Relaxed structures: HfZrC2

In HfZrC2, one Zr atom in 8 was replaced by Sc or Ti. All runs used one cell of 32 atoms, in which the atoms and the lattice relaxed.

Sc substituting for Zr in HfZrC2 (P4/mmm), 1 in 8, relaxed in PBEsol (VASP):
{"group": "I4/mmm", "cell": {"a": 9.268, "c": 9.27}, "sites": [["C", "4d", 0, 0.5, 0.25], ["C", "4e", 0, 0, 0.2507], ["C", "8f", 0.25, 0.25, 0.25], ["C", "8i", 0, 0.2508, 0], ["C", "8j", 0, 0.25, 0.5], ["Hf", "16n", 0, 0.2494, 0.2494], ["Sc", "2a", 0, 0, 0], ["Zr", "2b", 0, 0, 0.5], ["Zr", "4c", 0, 0.5, 0], ["Zr", "8h", 0.2494, 0.2494, 0]]}

Ti substituting for Zr in HfZrC2 (P4/mmm), 1 in 8, relaxed in PBEsol (VASP):
{"group": "I4/mmm", "cell": {"a": 9.236, "c": 9.237}, "sites": [["C", "4d", 0, 0.5, 0.25], ["C", "4e", 0, 0, 0.2447], ["C", "8f", 0.25, 0.25, 0.25], ["C", "8i", 0, 0.2445, 0], ["C", "8j", 0, 0.25, 0.5], ["Hf", "16n", 0, 0.2489, 0.2489], ["Ti", "2a", 0, 0, 0], ["Zr", "2b", 0, 0, 0.5], ["Zr", "4c", 0, 0.5, 0], ["Zr", "8h", 0.2489, 0.2489, 0]]}
